Relaxed structures: Ba2GeSe4

Biaxial strain was applied to Ba2GeSe4 in the (001) plane. Positive strain is tensile. The atoms and the rest of the lattice relaxed, so that the only stress is the imposed one.

Ba2GeSe4 (Ama2), -0.8% biaxial strain in the (001) plane, relaxed in r2SCAN:
{"group": "Ama2", "cell": {"a": 10.633, "b": 10.976, "c": 7.817}, "sites": [["Ba", "4a", 0, 0, 0.0016], ["Ba", "4b", 0.25, 0.1863, 0.4459], ["Ge", "4b", 0.25, 0.2763, 0.9634], ["Se", "4b", 0.25, 0.0849, 0.8213], ["Se", "4b", 0.25, 0.4236, 0.7399], ["Se", "8c", 0.0662, 0.2875, 0.1339]]}

Ba2GeSe4 (Ama2), -0.8% biaxial strain in the (001) plane, relaxed in PBEsol:
{"group": "Ama2", "cell": {"a": 10.479, "b": 10.752, "c": 7.712}, "sites": [["Ba", "4a", 0, 0, 0.0021], ["Ba", "4b", 0.25, 0.1885, 0.445], ["Ge", "4b", 0.25, 0.2766, 0.9646], ["Se", "4b", 0.25, 0.0813, 0.8186], ["Se", "4b", 0.25, 0.4257, 0.7358], ["Se", "8c", 0.0624, 0.2884, 0.137]]}

Ba2GeSe4 (Ama2), -1.6% biaxial strain in the (001) plane, relaxed in r2SCAN:
{"group": "Ama2", "cell": {"a": 10.547, "b": 10.888, "c": 7.865}, "sites": [["Ba", "4a", 0, 0, 0.0029], ["Ba", "4b", 0.25, 0.187, 0.4463], ["Ge", "4b", 0.25, 0.2763, 0.9633], ["Se", "4b", 0.25, 0.0844, 0.82], ["Se", "4b", 0.25, 0.4245, 0.7411], ["Se", "8c", 0.0652, 0.2884, 0.1333]]}

Ba2GeSe4 (Ama2), -1.6% biaxial strain in the (001) plane, relaxed in PBEsol:
{"group": "Ama2", "cell": {"a": 10.394, "b": 10.665, "c": 7.761}, "sites": [["Ba", "4a", 0, 0, 0.0033], ["Ba", "4b", 0.25, 0.1894, 0.4453], ["Ge", "4b", 0.25, 0.2766, 0.9646], ["Se", "4b", 0.25, 0.0807, 0.8171], ["Se", "4b", 0.25, 0.4266, 0.7371], ["Se", "8c", 0.0614, 0.2896, 0.1364]]}

Ba2GeSe4 (Ama2), -2.4% biaxial strain in the (001) plane, relaxed in r2SCAN:
{"group": "Ama2", "cell": {"a": 10.461, "b": 10.799, "c": 7.915}, "sites": [["Ba", "4a", 0, 0, 0.0042], ["Ba", "4b", 0.25, 0.1876, 0.4467], ["Ge", "4b", 0.25, 0.2763, 0.9632], ["Se", "4b", 0.25, 0.0837, 0.8186], ["Se", "4b", 0.25, 0.4254, 0.7421], ["Se", "8c", 0.0643, 0.2895, 0.1326]]}

Ba2GeSe4 (Ama2), -2.4% biaxial strain in the (001) plane, relaxed in PBEsol:
{"group": "Ama2", "cell": {"a": 10.31, "b": 10.579, "c": 7.811}, "sites": [["Ba", "4a", 0, 0, 0.0044], ["Ba", "4b", 0.25, 0.1901, 0.4454], ["Ge", "4b", 0.25, 0.2767, 0.9647], ["Se", "4b", 0.25, 0.0802, 0.8155], ["Se", "4b", 0.25, 0.4275, 0.7383], ["Se", "8c", 0.0604, 0.2908, 0.1359]]}

Ba2GeSe4 (Ama2), -2.4% biaxial strain in the (001) plane, other dimensions held, relaxed in r2SCAN:
{"group": "Ama2", "cell": {"a": 10.461, "b": 10.799, "c": 7.769}, "sites": [["Ba", "4a", 0, 0, 0.0029], ["Ba", "4b", 0.25, 0.1892, 0.4455], ["Ge", "4b", 0.25, 0.2778, 0.9642], ["Se", "4b", 0.25, 0.0847, 0.8193], ["Se", "4b", 0.25, 0.4266, 0.7402], ["Se", "8c", 0.0632, 0.2911, 0.134]]}

Ba2GeSe4 (Ama2), -2.4% biaxial strain in the (001) plane, other dimensions held, relaxed in PBEsol:
{"group": "Ama2", "cell": {"a": 10.31, "b": 10.579, "c": 7.665}, "sites": [["Ba", "4a", 0, 0, 0.0033], ["Ba", "4b", 0.25, 0.1919, 0.4443], ["Ge", "4b", 0.25, 0.2779, 0.9657], ["Se", "4b", 0.25, 0.0809, 0.8159], ["Se", "4b", 0.25, 0.4287, 0.7367], ["Se", "8c", 0.0591, 0.2922, 0.1371]]}
